Relaxed structures: V3C

In V3C, a fraction x of the V atoms was replaced by Fe. Every composition used one cell of 16 atoms with 12 of these sites, and the atoms and the lattice relaxed.

V3C (Pnma), relaxed in PBEsol:
{"group": "Pnma", "cell": {"a": 5.451, "b": 6.544, "c": 4.787}, "sites": [["C", "4c", 0.132, 0.75, 0.4489], ["V", "4c", 0.0308, 0.25, 0.1582], ["V", "8d", 0.1761, 0.0594, 0.6561]]}

V5FeC2 (Pmn21), relaxed in PBEsol:
{"group": "Pmn2_1", "cell": {"a": 6.624, "b": 5.287, "c": 4.71}, "sites": [["C", "2a", 0, 0.3777, 0.0468], ["C", "2a", 0, 0.889, 0.4465], ["Fe", "2a", 0, 0.2106, 0.6673], ["V", "2a", 0, 0.7179, 0.8357], ["V", "4b", 0.1892, 0.0775, 0.1619], ["V", "4b", 0.1913, 0.5686, 0.3399]]}

V5FeC2 (Pmn21), relaxed in r2SCAN+rVV10:
{"group": "Pmn2_1", "cell": {"a": 6.638, "b": 5.304, "c": 4.744}, "sites": [["C", "2a", 0, 0.3789, 0.0488], ["C", "2a", 0, 0.8905, 0.4458], ["Fe", "2a", 0, 0.2105, 0.6701], ["V", "2a", 0, 0.7174, 0.8327], ["V", "4b", 0.189, 0.0779, 0.1613], ["V", "4b", 0.1921, 0.5685, 0.34]]}

V5FeC2 (Pmn21), relaxed in HSE06:
{"group": "Pmn2_1", "cell": {"a": 6.553, "b": 5.301, "c": 4.749}, "sites": [["C", "2a", 0, 0.3803, 0.0503], ["C", "2a", 0, 0.8922, 0.4475], ["Fe", "2a", 0, 0.2106, 0.6687], ["V", "2a", 0, 0.7175, 0.8305], ["V", "4b", 0.1882, 0.0816, 0.1624], ["V", "4b", 0.1937, 0.5694, 0.3391]]}

VFe2C (Pna21), spin-polarized, relaxed in r2SCAN+rVV10 (doubtful):
{"group": "Pna2_1", "cell": {"a": 5.252, "b": 4.559, "c": 6.649}, "sites": [["C", "4a", 0.1264, 0.4429, 0.2488], ["Fe", "4a", 0.0439, 0.1705, 0.7519], ["Fe", "4a", 0.1774, 0.6651, 0.5618], ["V", "4a", 0.1792, 0.6591, 0.9375]]}

VFe5C2 (P21), spin-polarized, relaxed in PBEsol:
{"group": "P2_1", "cell": {"a": 4.414, "b": 6.639, "c": 4.913, "beta": 90.4}, "sites": [["C", "2a", 0.0447, 0.2458, 0.384], ["C", "2a", 0.4339, 0.2643, 0.8723], ["Fe", "2a", 0.1476, 0.4341, 0.6767], ["Fe", "2a", 0.1634, 0.7472, 0.9633], ["Fe", "2a", 0.1802, 0.0708, 0.6877], ["Fe", "2a", 0.3229, 0.427, 0.1897], ["Fe", "2a", 0.349, 0.7525, 0.4699], ["V", "2a", 0.3525, 0.0583, 0.1824]]}

VFe5C2 (P21), spin-polarized, relaxed in r2SCAN+rVV10 (doubtful):
{"group": "P2_1", "cell": {"a": 4.56, "b": 6.605, "c": 5.204, "beta": 90.42}, "sites": [["C", "2a", 0.0549, 0.2452, 0.3733], ["C", "2a", 0.4304, 0.2566, 0.8726], ["Fe", "2a", 0.1535, 0.4355, 0.6742], ["Fe", "2a", 0.1638, 0.059, 0.6754], ["Fe", "2a", 0.1725, 0.7513, 0.9566], ["Fe", "2a", 0.3281, 0.4446, 0.1799], ["Fe", "2a", 0.3369, 0.7461, 0.4619], ["V", "2a", 0.3387, 0.0616, 0.1733]]}

Fe3C (Pnma), spin-polarized, relaxed in r2SCAN:
{"group": "Pnma", "cell": {"a": 5.177, "b": 6.526, "c": 4.562}, "sites": [["C", "4c", 0.1264, 0.75, 0.4389], ["Fe", "4c", 0.0396, 0.25, 0.1657], ["Fe", "8d", 0.1748, 0.0618, 0.663]]}

Fe3C (Pnma), spin-polarized, relaxed in r2SCAN+rVV10:
{"group": "Pnma", "cell": {"a": 5.161, "b": 6.523, "c": 4.524}, "sites": [["C", "4c", 0.1251, 0.75, 0.4374], ["Fe", "4c", 0.0384, 0.25, 0.163], ["Fe", "8d", 0.1748, 0.0615, 0.6632]]}

Fe3C (Pnma), spin-polarized, relaxed in HSE06:
{"group": "Pnma", "cell": {"a": 5.306, "b": 6.452, "c": 4.777}, "sites": [["C", "4c", 0.1375, 0.75, 0.447], ["Fe", "4c", 0.0394, 0.25, 0.1722], ["Fe", "8d", 0.1787, 0.0611, 0.6545]]}
